Relaxed structures: CrMnO4

The amount of N in CrMnO4 was varied, by putting it in place of one O atom (next to 2 Cr and 1 Mn) in cells of 24 and 12 atoms. In each cell the atoms and the lattice relaxed.

N substituting for O (next to 2 Cr and 1 Mn) in CrMnO4 (P21/m), 6.25% N, spin-polarized, relaxed in PBEsol (VASP):
24
Lattice="0.0924 -2.8544 4.644 -0.0924 -2.8544 -4.644 9.1171 -2.8544 -0.0321" pbc="T T T"
O 6.983 -4.985 -3.9
O 4.791 -3.568 -3.295
Cr 5.795 -4.948 -2.452
Cr 3.225 -3.568 -2.203
O 6.59 -6.422 -1.56
N 6.584 -3.568 -1.522
O 4.212 -4.988 -1.408
O 8.82 -7.855 -1.011
O 8.82 -4.99 -1.011
O 2.049 -3.568 -0.767
Mn 7.885 -6.422 -0.199
Mn 7.834 -3.568 -0.211
Mn 1.23 -5.008 0.16
Mn 1.23 -2.128 0.16
O 7.076 -5.005 0.744
O 0.293 -3.568 0.976
O 0.323 -0.714 0.989
O 4.895 -3.568 1.375
O 2.53 -4.996 1.518
O 2.53 -2.14 1.518
Cr 5.888 -5.043 2.192
Cr 3.372 -3.568 2.41
O 4.305 -5.003 3.236
O 2.144 -3.568 3.876

N substituting for O (next to 2 Cr and 1 Mn) in CrMnO4 (P21/m), 12.5% N, spin-polarized, relaxed in PBEsol (VASP):
12
Lattice="0 2.84 0 0.0927 0 4.6647 9.1172 0 -0.0315" pbc="T T T"
Mn 1.229 0.71 0.168
O 7.082 0.71 0.753
O 0.321 2.13 0.984
O 4.873 2.13 1.376
O 2.532 0.71 1.52
Cr 5.912 0.71 2.197
Cr 3.343 2.13 2.454
N 6.681 2.13 3.126
O 4.299 0.71 3.249
O 8.916 0.71 3.653
O 2.144 2.13 3.886
Mn 7.928 2.13 4.433
